Tetragonal CaAl2HfO6 from first principles

CaAl2HfO6 was built from SrAl2HfO6 (I-42m; itself made from LaAlO3 by substitution) by replacing Sr by Pb, then replacing Pb by Ca.

Method
PBEsol: plane-wave DFT (VASP), gave the structure
HSE06@PBE: hybrid DFT (GPAW), at the PBEsol geometry
MACE-MPA-0: machine-learned potential, relaxed for itself

Computing times, on virtual CPUs of a shared server
Method | k-points | One run
PBEsol (VASP) | 7×7×7 | not given
revTPSS (VASP) | 7×7×7 | not given
HSE06@PBE (GPAW) | 4×4×4 | 5.2 min on 4 CPUs
MACE-MPA-0 | n/a | under 1 s on 1 CPU
One run is the wall time to compute the 10-atom cell from scratch, at fixed geometry with those k-points, plus any analysis of its bands, orbitals and charges, which differs between methods.

A machine-learned potential finds that this structure, once disturbed, distorts and gains at least 80 meV per atom.

Structure
The crystal is tetragonal (I-42m). Its primitive cell in extended XYZ format, in Å:
10
Lattice="-2.564 2.564 3.6865 2.564 -2.564 3.6865 2.564 2.564 -3.6865" pbc="T T T"
O 1.645 1.645 2.041
O 0.919 0.919 5.727
O 0.919 -0.919 1.646
O -0.919 0.919 1.646
O 0 2.564 0
O 2.564 0 0
Al 0 2.564 1.843
Al 2.564 0 1.843
Ca 0 0 3.686
Hf 0 0 0

Hf has 4 O at 2.10 Å.

Stability
At 0 K, MACE-MPA-0 finds it unstable, with imaginary vibration at the zone centre (down to 241i cm⁻¹).

Properties
Band gap (eV): PBEsol gives 3.09, HSE06@PBE gives 4.99
Formation energy (eV/atom): PBEsol gives −3.179, MACE-MPA-0 gives −3.194
Volume per atom (Å³): PBEsol gives 9.69, MACE-MPA-0 gives 10.02
Harmonic-mean electron mass (m_e): PBEsol gives 1.036
Harmonic-mean hole mass (m_e): PBEsol gives 1.00

In PBEsol the gap is direct; the valence edge is mainly O p; the conduction edge is mainly Hf d.